Relaxed structures from a DFT study of Sn on Se's site in CdSe (P63mc)

They can include metastable forms and reference structures, such as a clean host or a free molecule. Learned potentials proposed many of the starting structures, and made any amorphous part.

A periodic cell (Cd24Se23Sn, charge -2), relaxed in r2SCAN+rVV10:
48
Lattice="8.6326 0 -7.0431 -4.3163 7.476 -7.0431 4.3163 7.476 7.0431" pbc="T T T"
Cd 4.354 5.065 -10.561
Cd 2.166 8.73 -10.522
Cd 6.466 8.762 -10.478
Se 4.335 4.977 -7.908
Se 2.07 8.694 -7.826
Se 6.517 8.663 -7.796
Cd 4.297 9.954 -7.157
Cd -2.186 6.27 -7.057
Cd 8.602 2.521 -7.045
Cd 2.161 6.204 -7.035
Cd -0.088 9.922 -6.957
Cd 6.47 13.744 -6.955
Cd 6.509 6.171 -6.943
Se 4.333 9.953 -4.466
Se 4.259 2.47 -4.432
Sn 8.629 2.48 -4.401
Se -2.114 6.238 -4.428
Se 2.243 6.212 -4.392
Se 8.633 10.04 -4.387
Se 6.501 6.264 -4.316
Se 0.082 9.943 -4.329
Se 6.423 13.647 -4.325
Cd 0.034 5.015 -3.619
Cd 4.385 4.923 -3.509
Cd 8.72 4.959 -3.481
Cd 2.233 8.704 -3.526
Cd 6.481 8.756 -3.547
Cd 4.279 12.399 -3.526
Se 2.142 1.239 -0.971
Se -0.023 5.019 -1.003
Se 10.757 8.689 -0.967
Se 4.293 4.94 -0.856
Se 2.155 8.706 -0.876
Se 6.462 8.709 -0.889
Se -0.03 12.474 -0.875
Se 4.293 12.453 -0.872
Se 8.635 5.033 -0.792
Cd 2.11 6.185 -0.02
Cd 6.443 6.212 0.016
Cd 8.653 9.939 -0.018
Cd 0.009 9.985 0.015
Cd 4.311 9.957 -0.018
Se 2.195 6.321 2.607
Se 4.325 9.988 2.61
Se 6.447 6.196 2.656
Cd 4.261 4.969 3.511
Cd 6.462 8.701 3.463
Cd 2.156 8.777 3.47

A periodic cell (Cd24Se23Sn, atomic moments summing to 1.1 μB), relaxed in r2SCAN+rVV10:
48
Lattice="8.6326 0 -7.0431 -4.3163 7.476 -7.0431 4.3163 7.476 7.0431" pbc="T T T"
Cd 4.315 4.994 -10.562
Se 6.479 8.702 -7.967
Se 4.327 4.994 -7.92
Se 2.169 8.716 -7.831
Cd 8.612 9.965 -7.067
Cd 2.165 6.203 -7.015
Cd 6.487 6.226 -7.023
Cd 0.006 9.98 -7.004
Cd 4.351 9.989 -7.049
Cd 6.493 13.747 -6.997
Se 4.285 2.542 -4.434
Sn 8.647 2.503 -4.417
Se -2.115 6.125 -4.427
Se 2.148 6.234 -4.376
Se 6.429 6.311 -4.389
Se 0.056 9.993 -4.374
Se 4.318 9.991 -4.405
Se 8.621 9.989 -4.418
Se 6.478 13.751 -4.359
Cd -2.031 8.603 -3.59
Cd 0.033 4.932 -3.497
Cd 4.318 5.021 -3.501
Cd 2.197 8.721 -3.5
Cd 6.468 8.777 -3.501
Cd 4.317 12.47 -3.535
Cd 6.324 1.264 -3.401
Cd 8.512 5.024 -3.394
Se 2.271 1.186 -0.968
Se -0.006 4.935 -0.859
Se 4.298 4.985 -0.862
Se 2.15 8.705 -0.861
Se 6.48 8.719 -0.862
Se 10.786 8.714 -0.938
Se 4.339 12.449 -0.892
Se -0.014 12.469 -0.859
Se 8.633 5.036 -0.766
Cd 0.086 2.36 -0.149
Cd 2.126 6.211 0.02
Cd 6.436 6.235 0.036
Cd 4.312 9.966 -0.023
Cd 8.652 9.974 -0.037
Cd 2.174 13.678 -0.023
Se 4.316 9.939 2.622
Se 2.087 6.212 2.661
Se 6.445 6.202 2.667
Cd 6.48 8.703 3.44
Cd 4.251 5.014 3.543
Cd 2.139 8.712 3.457

A periodic cell (Cd24Se23Sn, charge +2), relaxed in r2SCAN+rVV10:
48
Lattice="8.6326 0 -7.0431 -4.3163 7.476 -7.0431 4.3163 7.476 7.0431" pbc="T T T"
Cd 4.269 5.056 -10.482
Se 4.299 5.014 -7.858
Se 2.214 8.737 -7.935
Se 6.366 8.674 -7.759
Cd 4.232 2.531 -7.029
Cd 2.161 6.275 -6.969
Cd 8.498 9.988 -6.97
Cd 6.471 13.64 -6.992
Cd 6.424 6.175 -6.854
Cd 4.231 10.035 -6.854
Se 4.419 2.598 -4.397
Se -2.171 6.204 -4.377
Se -0.081 10.027 -4.412
Se 6.527 13.905 -4.362
Se 6.603 6.2 -4.253
Se 2.111 6.319 -4.318
Se 4.327 10.022 -4.251
Se 8.502 10.048 -4.348
Cd 6.691 1.482 -3.563
Cd 0.009 4.953 -3.555
Cd 10.532 8.612 -3.612
Cd 4.32 5.11 -3.549
Cd 2.144 8.821 -3.455
Cd 6.442 8.686 -3.385
Cd 4.426 12.542 -3.42
Cd 8.081 4.088 -3.343
Cd -1.777 8.461 -3.207
Cd -0.121 2.346 -1.208
Se 10.59 8.609 -0.953
Se 2.196 1.182 -0.935
Se 8.64 4.937 -0.877
Se 4.323 4.969 -0.892
Se -0.021 12.446 -0.868
Se 0.006 4.968 -0.761
Se 2.079 8.842 -0.81
Se 4.34 12.471 -0.777
Se 6.401 8.699 -0.748
Cd 4.358 2.465 -0.079
Cd 2.29 6.38 -0.068
Cd 6.5 6.169 0.005
Cd 2.132 13.66 -0.001
Cd 4.283 9.993 0.1
Sn 1.379 3.577 1.552
Se 2.038 6.037 2.605
Se 6.544 6.181 2.651
Se 4.268 9.843 2.82
Cd 6.654 8.677 3.413
Cd 4.348 5.094 3.551

A periodic cell (Cd24Se23Sn, charge +2, atomic moments summing to 1 μB), relaxed in r2SCAN+rVV10:
48
Lattice="8.6326 0 -7.0431 -4.3163 7.476 -7.0431 4.3163 7.476 7.0431" pbc="T T T"
Cd 4.375 4.923 -10.52
Cd 1.791 8.488 -10.403
Se 4.287 4.944 -7.905
Se 2.205 8.7 -7.885
Se 6.47 8.711 -7.874
Cd 6.428 6.191 -7.081
Cd 2.15 6.188 -7.018
Cd 0.037 9.939 -7.013
Cd 8.64 9.924 -7.006
Cd 4.339 9.969 -7.035
Cd 6.535 13.702 -6.998
Sn 9.3 3.263 -4.558
Se 4.384 2.559 -4.465
Se -2.233 6.294 -4.451
Se 6.242 6.41 -4.454
Se 2.088 6.168 -4.391
Se 8.663 9.907 -4.369
Se 0.177 9.976 -4.387
Se 4.269 10.017 -4.406
Se 6.527 13.647 -4.372
Cd -0.121 4.927 -3.669
Cd 2.204 1.346 -3.564
Cd 4.243 4.998 -3.462
Cd 2.254 8.616 -3.462
Cd 10.749 8.553 -3.541
Cd 6.417 8.873 -3.489
Cd 0.062 12.437 -3.454
Cd 4.289 12.469 -3.508
Cd -1.846 8.643 -3.409
Cd 8.165 5.491 -3.091
Se -0.051 5.072 -1.012
Se 2.23 1.23 -0.915
Se 6.463 8.697 -0.866
Se 10.817 8.676 -0.893
Se 4.308 12.455 -0.868
Se 4.302 4.946 -0.839
Se 2.17 8.706 -0.827
Se -0.021 12.406 -0.838
Se 8.587 5.048 -0.627
Cd 0.046 2.55 -0.385
Cd 2.135 6.213 -0.075
Cd 8.636 9.922 -0.075
Cd 2.133 13.686 -0.054
Cd 4.329 9.973 -0.004
Cd 6.35 6.268 0.127
Se 1.992 5.809 2.61
Se 4.249 9.859 2.647
Se 6.455 6.303 2.736

A periodic cell (Cd24Se23Sn, charge +4), relaxed in r2SCAN+rVV10:
48
Lattice="8.6326 0 -7.0431 -4.3163 7.476 -7.0431 4.3163 7.476 7.0431" pbc="T T T"
Cd 4.319 4.97 -10.408
Cd 1.69 8.421 -10.437
Se 2.421 8.538 -7.967
Se 4.318 4.911 -7.813
Se 6.525 8.6 -7.797
Cd 0.349 9.676 -7.079
Cd 4.431 9.979 -7.053
Cd 6.378 13.638 -6.971
Cd 2.188 6.107 -6.887
Cd 6.409 6.118 -6.854
Cd 8.531 10.052 -6.928
Se 4.338 2.571 -4.421
Se -2.229 6.192 -4.403
Se -0.006 10.037 -4.425
Se 4.304 10.016 -4.439
Se 6.5 13.608 -4.371
Se 2.149 6.259 -4.256
Se 8.476 9.997 -4.327
Se 6.322 6.215 -4.24
Cd 10.612 8.732 -3.659
Cd -0.039 5.019 -3.576
Cd 2.23 8.778 -3.536
Cd 6.341 8.738 -3.424
Cd 4.353 12.412 -3.406
Cd 0.023 12.541 -3.39
Cd 4.208 4.937 -3.285
Cd 8.606 5.64 -3.246
Cd -1.614 8.378 -3.241
Cd -0.152 2.33 -1.273
Se 10.59 8.56 -0.989
Se 2.248 1.256 -0.861
Se 2.117 9.037 -0.909
Se -0.014 4.965 -0.823
Se 8.494 4.978 -0.783
Se 6.356 8.614 -0.784
Se -0.085 12.495 -0.813
Se 4.311 12.503 -0.775
Se 4.056 4.821 -0.601
Cd 2.024 6.619 -0.207
Cd 8.53 9.891 -0.038
Cd 2.099 13.673 -0.001
Cd 4.352 10.034 0.095
Cd 6.317 6.166 0.168
Sn 1.966 3.615 1.019
Se 2.166 6.198 2.517
Se 6.504 6.191 2.768
Se 4.289 9.926 2.808
Cd 6.567 8.701 3.444

A periodic cell (Cd24Se23Sn, charge -1, atomic moments summing to 0.6 μB), relaxed in r2SCAN+rVV10:
48
Lattice="8.6326 0 -7.0431 -4.3163 7.476 -7.0431 4.3163 7.476 7.0431" pbc="T T T"
Cd 4.38 5.018 -10.553
Cd 6.416 8.613 -10.427
Cd 2.113 8.691 -10.418
Se 4.339 4.984 -7.909
Se 2.127 8.734 -7.796
Se 6.518 8.669 -7.784
Cd 8.561 2.477 -7.102
Cd -2.167 6.267 -7.087
Cd 4.348 9.982 -7.067
Cd 2.172 6.211 -7.032
Cd 6.519 6.163 -6.964
Cd -0.079 9.95 -6.972
Cd 6.492 13.739 -7.007
Se -2.101 6.18 -4.452
Se 4.36 2.499 -4.434
Sn 8.676 2.497 -4.448
Se 2.211 6.234 -4.396
Se 4.297 9.998 -4.405
Se 8.641 10.011 -4.397
Se 6.501 13.709 -4.361
Se 6.453 6.301 -4.339
Se -0.041 9.927 -4.339
Cd 0.044 4.969 -3.601
Cd 4.35 4.973 -3.497
Cd 2.153 8.736 -3.534
Cd 6.463 8.793 -3.533
Cd 4.32 12.472 -3.534
Cd 8.569 4.986 -3.434
Se 2.153 1.25 -0.963
Se -0.011 4.993 -0.983
Se 10.748 8.681 -1.003
Se 4.297 4.96 -0.853
Se 2.16 8.709 -0.883
Se 6.471 8.717 -0.883
Se -0.007 12.47 -0.89
Se 4.322 12.472 -0.888
Se 8.635 5.03 -0.778
Cd 2.11 6.2 -0.012
Cd 6.44 6.225 0.022
Cd 8.654 9.945 -0.042
Cd 0.025 9.988 0.009
Cd 4.315 9.973 -0.034
Se 2.126 6.217 2.623
Se 4.351 9.944 2.599
Se 6.458 6.217 2.659
Cd 2.165 8.709 3.419
Cd 4.279 4.969 3.498
Cd 6.521 8.723 3.466

A periodic cell (Cd24Se23Sn, charge +1, atomic moments summing to 1.6 μB), relaxed in r2SCAN+rVV10:
48
Lattice="8.6326 0 -7.0431 -4.3163 7.476 -7.0431 4.3163 7.476 7.0431" pbc="T T T"
Cd 4.317 4.983 -10.543
Cd 1.973 8.618 -10.475
Se 4.31 4.979 -7.909
Se 2.145 8.701 -7.869
Se 6.484 8.711 -7.873
Cd 2.153 6.198 -7.015
Cd 6.459 6.207 -7.03
Cd 4.311 9.957 -7.041
Cd 6.477 13.704 -7.036
Se 4.294 2.511 -4.413
Sn 8.638 2.481 -4.417
Se -2.162 6.203 -4.415
Se 2.161 6.232 -4.382
Se 6.447 6.245 -4.395
Se 0.044 9.996 -4.389
Se 4.314 9.968 -4.407
Se 8.618 9.975 -4.388
Se 6.47 13.674 -4.399
Cd 0.008 4.97 -3.557
Cd 4.307 4.988 -3.495
Cd 2.183 8.717 -3.502
Cd 6.462 8.742 -3.509
Cd 4.302 12.442 -3.515
Cd 0.01 12.474 -3.477
Cd 8.647 5.218 -3.436
Cd -1.951 8.614 -3.43
Se 2.194 1.224 -0.897
Se -0.006 5.015 -0.906
Se 4.318 4.976 -0.865
Se 2.152 8.724 -0.869
Se 6.473 8.71 -0.873
Se 10.751 8.698 -0.913
Se 4.323 12.446 -0.877
Se -0.004 12.459 -0.853
Se 8.625 4.984 -0.839
Cd -0.007 2.482 -0.264
Cd 4.312 2.503 0.02
Cd 2.163 6.231 -0.03
Cd 6.455 6.231 0.02
Cd 0.012 9.974 0.019
Cd 4.318 9.957 -0.013
Cd 8.62 9.968 -0.011
Cd 2.169 13.687 -0.02
Se 2.202 6.244 2.616
Se 4.319 9.957 2.634
Se 6.474 6.221 2.655
Cd 2.147 8.738 3.479
Cd 6.468 8.711 3.496

A periodic cell (Cd24Se23Sn, charge +3, atomic moments summing to 0.5 μB), relaxed in r2SCAN+rVV10:
48
Lattice="8.6326 0 -7.0431 -4.3163 7.476 -7.0431 4.3163 7.476 7.0431" pbc="T T T"
Cd 4.311 4.989 -10.431
Cd 1.707 8.465 -10.339
Se 4.296 4.997 -7.827
Se 2.146 8.679 -7.823
Se 6.424 8.676 -7.833
Cd 0.007 9.966 -7.042
Cd 4.282 9.973 -7.015
Cd 8.529 9.998 -6.983
Cd 6.483 13.666 -7.002
Cd 2.143 6.194 -6.901
Cd 6.434 6.191 -6.94
Se 4.335 2.558 -4.42
Se -2.159 6.139 -4.367
Se -0.041 10.05 -4.379
Se 4.289 9.977 -4.397
Se 8.479 10.026 -4.371
Se 6.514 13.68 -4.379
Se 2.149 6.255 -4.265
Se 6.46 6.277 -4.333
Cd 10.539 8.684 -3.626
Cd 0.031 4.93 -3.546
Cd 4.333 5.011 -3.47
Cd 2.162 8.782 -3.501
Cd 8.553 5.12 -3.368
Cd 6.382 8.75 -3.412
Cd 4.378 12.409 -3.439
Cd 0.1 12.541 -3.415
Cd -1.677 8.395 -3.267
Cd -0.13 2.331 -1.218
Se 10.585 8.604 -0.973
Se 2.184 1.193 -0.876
Se 2.099 8.883 -0.859
Se 4.363 4.965 -0.85
Se 8.639 4.96 -0.818
Se 6.397 8.708 -0.787
Se -0.009 12.467 -0.823
Se 4.337 12.453 -0.801
Se 0.036 4.95 -0.722
Cd 2.302 6.411 -0.216
Cd 6.492 6.225 0.046
Cd 8.55 9.981 -0.018
Cd 2.163 13.654 0.018
Cd 4.297 9.993 0.099
Sn 1.355 3.645 1.541
Se 2.221 6.155 2.519
Se 6.561 6.184 2.672
Se 4.261 9.85 2.81
Cd 6.574 8.662 3.47

A periodic cell (Cd24Se23Sn, charge +4), relaxed in r2SCAN+rVV10:
48
Lattice="8.6326 0 -7.0431 -4.3163 7.476 -7.0431 4.3163 7.476 7.0431" pbc="T T T"
Cd 4.326 4.984 -10.36
Cd 1.693 8.43 -10.178
Se 4.298 5 -7.766
Se 2.11 8.696 -7.682
Se 6.481 8.688 -7.701
Cd 4.341 2.51 -7.049
Cd 6.467 6.168 -6.949
Cd -0.04 10.001 -6.925
Cd 4.303 9.953 -6.937
Cd 6.517 13.714 -6.939
Cd 2.154 6.185 -6.83
Cd 8.628 9.964 -6.825
Sn 8.623 2.449 -5.992
Se 4.427 2.562 -4.374
Se 6.452 6.205 -4.326
Se -2.233 6.267 -4.322
Se -0.005 10.037 -4.306
Se 4.314 9.978 -4.297
Se 6.558 13.716 -4.319
Se 2.197 6.245 -4.206
Se 8.599 9.983 -4.196
Cd -0.027 5.098 -3.638
Cd 4.407 12.455 -3.454
Cd 6.425 8.694 -3.432
Cd 2.15 8.771 -3.444
Cd 4.341 4.996 -3.343
Cd 0.023 12.458 -3.29
Cd 8.612 5.505 -3.166
Cd -1.68 8.499 -3.159
Cd 0.093 2.44 -2.032
Se 6.538 8.65 -0.772
Se 2.064 8.671 -0.789
Se 4.329 12.521 -0.801
Se -0.002 4.748 -0.661
Se 4.336 4.969 -0.748
Se 8.653 4.999 -0.666
Se 10.989 8.81 -0.693
Se -0.013 12.42 -0.7
Se 1.983 1.321 -0.6
Cd 4.301 9.945 -0.407
Cd 2.18 6.19 0.03
Cd 2.138 13.656 0.056
Cd 6.449 6.187 0.191
Se 4.272 9.998 2.447
Se 2.195 6.105 2.699
Se 6.489 6.178 2.823
Cd 6.562 8.721 3.067
Cd 2.083 8.613 3.328

A periodic cell (Cd24Se23Sn, charge +3, atomic moments summing to 0.5 μB), relaxed in r2SCAN+rVV10:
48
Lattice="8.6326 0 -7.0431 -4.3163 7.476 -7.0431 4.3163 7.476 7.0431" pbc="T T T"
Cd 4.313 4.94 -10.477
Cd 1.756 8.372 -10.27
Se 4.248 4.981 -7.857
Se 6.484 8.844 -7.947
Se 2.189 8.661 -7.781
Cd 6.301 6.407 -7.131
Cd 0.054 9.997 -6.996
Cd 4.309 10.001 -7.015
Cd 6.503 13.663 -7.029
Cd 2.088 6.161 -6.903
Sn 7.204 3.651 -5.449
Se 4.458 2.557 -4.425
Se -2.189 6.175 -4.388
Se 6.488 6.215 -4.438
Se 4.363 9.888 -4.396
Se 8.661 9.949 -4.352
Se 0.101 10.05 -4.378
Se 6.502 13.625 -4.398
Se 2.117 6.23 -4.278
Cd -0.031 4.958 -3.517
Cd 10.746 8.615 -3.544
Cd 4.373 12.337 -3.461
Cd 4.286 5.048 -3.441
Cd 8.784 5.066 -3.386
Cd -1.65 8.477 -3.407
Cd 2.211 8.74 -3.448
Cd 6.516 8.797 -3.415
Cd 0.1 12.513 -3.416
Cd 0.134 2.37 -1.136
Se 2.36 1.141 -0.929
Se 10.778 8.673 -0.864
Se 4.32 4.965 -0.847
Se 8.633 4.987 -0.83
Se 2.167 8.694 -0.812
Se 6.442 8.671 -0.804
Se 0.011 12.434 -0.812
Se 4.327 12.378 -0.823
Se -0.078 4.983 -0.74
Cd 8.592 9.943 -0.073
Cd 2.182 6.208 -0.002
Cd 6.458 6.184 0.039
Cd 2.178 13.627 0.003
Cd 4.301 9.924 0.106
Cd 0.051 9.961 0.064
Se 2.254 6.157 2.63
Se 6.582 6.153 2.657
Se 4.383 9.888 2.811
Cd 6.642 8.624 3.443

A periodic cell (Cd24Se23Sn, charge +3, atomic moments summing to 0.5 μB), relaxed in r2SCAN+rVV10:
48
Lattice="8.6326 0 -7.0431 -4.3163 7.476 -7.0431 4.3163 7.476 7.0431" pbc="T T T"
Sn 4.39 8.014 -12.447
Cd 1.815 8.561 -10.368
Se 4.311 4.968 -7.889
Se 2.136 8.727 -7.85
Se 6.452 8.738 -7.88
Cd 4.301 9.974 -7.073
Cd 6.447 13.594 -7.138
Cd 2.198 6.239 -6.996
Cd 6.405 6.247 -7.03
Se -2.197 6.207 -4.485
Se 4.343 10.048 -4.45
Se 4.334 2.542 -4.419
Se 2.259 6.337 -4.386
Se 6.419 6.27 -4.414
Se 8.614 9.894 -4.382
Se 0.026 9.994 -4.397
Se 6.592 13.697 -4.435
Cd 0.141 5.109 -3.58
Cd 2.204 1.259 -3.545
Cd 4.328 4.995 -3.452
Cd 2.225 8.821 -3.491
Cd 6.405 8.756 -3.484
Cd 0.051 12.458 -3.489
Cd 4.305 12.461 -3.488
Cd 8.645 5.544 -3.395
Cd -1.894 8.625 -3.375
Cd 8.69 12.306 -3.43
Cd -0.023 2.639 -0.991
Se 8.565 4.982 -0.883
Se -0.015 5.181 -0.935
Se 6.452 8.719 -0.852
Se 10.76 8.683 -0.854
Se 2.19 8.767 -0.861
Se -0.002 12.389 -0.87
Se 4.424 12.421 -0.871
Se 2.169 1.221 -0.83
Se 4.332 4.984 -0.845
Cd 2.221 13.57 -0.177
Cd 2.216 6.28 -0.05
Cd 4.303 2.534 0.028
Cd 0.019 9.915 0.033
Cd 8.591 9.96 -0.019
Cd 6.441 6.262 0.053
Cd 4.33 9.95 0.082
Se 2.247 6.213 2.594
Se 6.509 6.252 2.684
Se 4.325 10.033 2.762
Cd 2.151 8.69 3.483

A periodic cell (Cd24Se23Sn, charge +2), relaxed in r2SCAN+rVV10:
48
Lattice="8.6326 0 -7.0431 -4.3163 7.476 -7.0431 4.3163 7.476 7.0431" pbc="T T T"
Cd 4.338 4.966 -10.452
Cd 1.695 8.538 -10.345
Se 4.3 4.998 -7.842
Se 2.163 8.75 -7.822
Se 6.396 8.692 -7.699
Cd 2.135 6.223 -7.007
Cd 6.424 6.169 -6.852
Cd 8.566 9.973 -6.911
Cd 4.275 10.064 -6.947
Se 4.314 2.586 -4.474
Se -2.233 6.211 -4.485
Se 2.078 6.239 -4.376
Se -0.259 10.061 -4.405
Se 4.245 9.924 -4.329
Se 8.543 9.956 -4.295
Se 6.53 13.717 -4.336
Se 6.604 6.136 -4.247
Cd -0.079 4.884 -3.685
Cd 4.308 5.078 -3.553
Cd 6.393 8.645 -3.47
Cd 10.642 8.628 -3.478
Cd 2.068 8.723 -3.53
Cd 4.37 12.415 -3.505
Cd -1.774 8.326 -3.126
Cd 8.405 4.529 -3.035
Se 2.24 1.136 -1.073
Se -0.094 5.156 -1.03
Se 4.271 4.951 -0.917
Se 2.057 8.84 -0.917
Se 4.32 12.461 -0.867
Se 6.425 8.719 -0.838
Se 10.858 8.775 -0.842
Se -0.074 12.426 -0.83
Se 8.582 5.109 -0.551
Cd 0.167 2.599 -0.518
Cd 2.152 6.328 -0.225
Cd 4.248 2.473 -0.052
Cd 8.616 9.947 -0.081
Cd 2.121 13.657 -0.102
Cd 4.268 9.976 -0.024
Cd 6.301 6.265 0.07
Cd 10.837 6.318 0.07
Sn 1.356 3.548 2.037
Se 2.195 6.134 2.457
Se 4.193 9.841 2.625
Se 6.529 6.198 2.684
Cd 6.474 8.74 3.329
Cd 4.369 5.108 3.615

A periodic cell (Cd48Se47Sn, atomic moments summing to 1.1 μB), relaxed in r2SCAN+rVV10:
96
Lattice="0 0 14.0861 12.9489 7.476 0 0 14.9521 0" pbc="T T T"
Cd 2.111 6.199 0.026
Cd 6.478 6.212 0.01
Cd 10.789 6.276 0.014
Cd 0.017 9.976 0.014
Se 4.281 9.931 2.629
Se 8.541 9.984 2.631
Sn 12.946 9.973 2.595
Se 2.184 13.619 2.599
Se 6.447 13.726 2.633
Se 10.73 13.78 2.635
Se 4.402 17.473 2.606
Se 8.653 17.493 2.629
Se 2.041 6.189 2.674
Se 6.44 6.221 2.652
Se 10.771 6.344 2.665
Se 12.942 17.478 2.656
Cd 2.337 16.094 3.427
Cd 4.247 5.011 3.5
Cd 8.639 5.03 3.501
Cd 2.124 8.695 3.509
Cd 6.422 8.7 3.532
Cd 4.347 12.405 3.523
Cd 8.606 12.474 3.491
Cd 6.538 16.209 3.518
Cd 10.787 16.258 3.546
Cd 12.901 19.985 3.493
Cd 10.656 8.834 3.693
Cd 12.774 12.52 3.705
Se 2.156 1.256 6.09
Se 4.319 5.005 6.144
Se 8.637 12.464 6.143
Se 12.939 19.936 6.138
Se 8.623 4.987 6.15
Se 2.156 8.74 6.156
Se 6.464 8.726 6.176
Se 4.327 12.463 6.158
Se 6.488 16.201 6.155
Se 10.789 16.218 6.186
Se 10.738 8.705 6.305
Se 12.941 12.521 6.312
Cd 4.317 2.504 6.98
Cd 4.31 9.975 7.049
Cd 12.945 9.974 6.999
Cd 2.15 13.716 6.979
Cd 6.488 13.709 7.03
Cd 6.479 6.232 7.052
Cd 2.206 6.273 7.077
Cd 0.008 9.979 7.057
Cd 8.581 10.005 7.096
Cd 10.737 13.743 7.1
Cd 8.629 17.464 7.058
Cd 10.785 21.131 7.071
Se 4.36 2.521 9.624
Se 2.159 13.658 9.623
Se 0.023 2.48 9.652
Se 2.178 6.24 9.712
Se 6.481 6.223 9.696
Se 0.013 9.968 9.7
Se 4.319 9.951 9.692
Se 8.623 9.985 9.728
Se 6.482 13.708 9.674
Se 10.775 13.712 9.732
Se 8.647 17.451 9.699
Se 10.794 21.157 9.708
Cd 2.212 16.169 10.399
Cd 0.009 4.976 10.523
Cd 10.803 8.716 10.513
Cd 4.326 12.454 10.533
Cd 6.479 16.2 10.547
Cd 4.322 4.983 10.59
Cd 8.631 4.985 10.597
Cd 2.162 8.725 10.6
Cd 6.474 8.71 10.581
Cd 0.009 12.456 10.586
Cd 8.619 12.472 10.612
Cd 10.802 16.211 10.585
Se 2.333 16.094 13.033
Se 0.017 4.913 13.166
Se 4.303 4.99 13.23
Se 2.164 8.699 13.241
Se 6.516 8.699 13.221
Se 10.85 8.732 13.158
Se 4.353 12.412 13.178
Se 8.647 12.452 13.247
Se 6.524 16.187 13.188
Se 10.832 16.17 13.225
Se 8.65 19.932 13.238
Se 12.94 19.942 13.226
Cd 0.211 2.356 13.949
Cd 2.195 13.665 14.039
Cd 4.36 17.436 14.048
Cd 4.346 9.931 14.069
Cd 8.695 9.941 14.069
Cd 6.474 13.701 14.075
Cd 10.848 13.661 14.073
Cd 8.676 17.424 14.072

A periodic cell (Cd48Se47Sn, charge +2), relaxed in r2SCAN+rVV10:
96
Lattice="0 0 14.0861 12.9489 7.476 0 0 14.9521 0" pbc="T T T"
Cd 8.544 10.05 0.037
Cd 10.746 13.693 0.098
Cd 10.81 21.17 0.054
Sn 1.376 3.645 1.576
Se 4.274 2.559 2.645
Se 2 6.106 2.648
Se 6.499 6.247 2.59
Se 4.301 9.892 2.608
Se 2.123 13.694 2.603
Se 6.386 13.775 2.626
Se 8.685 17.526 2.634
Se 12.902 17.459 2.625
Se 10.865 6.478 2.678
Se 8.683 10.028 2.661
Se 10.822 13.662 2.717
Cd 4.332 5.118 3.532
Cd 8.715 5.104 3.48
Cd 6.529 8.728 3.486
Cd 2.093 8.782 3.539
Cd 11.046 9.044 3.466
Cd 4.287 12.389 3.472
Cd 8.55 12.554 3.477
Cd 6.544 16.271 3.499
Cd 12.89 19.948 3.518
Cd 10.776 16.166 3.55
Cd 12.355 11.656 3.7
Cd 2.544 15.927 3.812
Se 8.633 4.997 6.117
Se 6.467 8.729 6.119
Se 10.828 8.762 6.137
Se 0.005 12.457 6.147
Se 4.303 12.471 6.114
Se 8.621 12.492 6.128
Se 6.471 16.207 6.132
Se 4.329 5.011 6.155
Se 2.141 8.701 6.153
Se 12.911 12.424 6.195
Se 10.773 16.186 6.181
Se 2.115 1.285 6.325
Cd 8.621 9.992 6.946
Cd 4.365 2.529 7.039
Cd 2.147 6.205 7.002
Cd 10.787 6.242 6.962
Cd 6.503 6.256 7.023
Cd 4.314 9.979 6.988
Cd 6.462 13.707 7.01
Cd 12.925 17.443 7.018
Cd 8.627 17.467 7.021
Cd 2.157 13.671 7.053
Cd 10.767 13.704 7.067
Cd 12.865 10.014 7.222
Se 4.317 9.957 9.631
Se 8.586 10.018 9.596
Se 10.793 21.148 9.608
Se 4.353 2.533 9.677
Se 2.177 6.235 9.664
Se 6.509 6.238 9.666
Se 2.166 13.647 9.686
Se 6.466 13.723 9.654
Se 10.8 13.7 9.718
Se 8.639 17.444 9.664
Se 12.929 17.446 9.662
Se 12.931 9.933 9.91
Cd 4.351 5.024 10.54
Cd 10.602 8.638 10.482
Cd 2.149 8.746 10.487
Cd 6.476 8.732 10.517
Cd 4.351 12.425 10.536
Cd 8.613 12.48 10.536
Cd 2.285 16.121 10.488
Cd 6.493 16.202 10.54
Cd 12.928 19.927 10.547
Cd 0.031 5.059 10.554
Cd 10.783 16.206 10.555
Cd 8.652 19.925 10.552
Cd 12.849 9.864 12.88
Se 2.136 8.834 13.144
Se 4.34 5.009 13.196
Se 6.469 8.735 13.167
Se 10.608 8.674 13.154
Se 4.342 12.478 13.183
Se 8.635 12.493 13.181
Se 10.793 16.142 13.203
Se 2.214 16.173 13.179
Se 6.504 16.214 13.191
Se 8.68 19.929 13.198
Se 12.93 19.943 13.192
Se 0.063 5.002 13.352
Cd 6.533 6.247 14.031
Cd 4.333 9.992 14.047
Cd 2.16 13.659 14.027
Cd 4.385 17.465 14.041
Cd 2.337 6.45 14.079
Cd 6.484 13.728 14.076
Cd 8.669 17.442 14.077
Cd 12.891 17.456 14.073
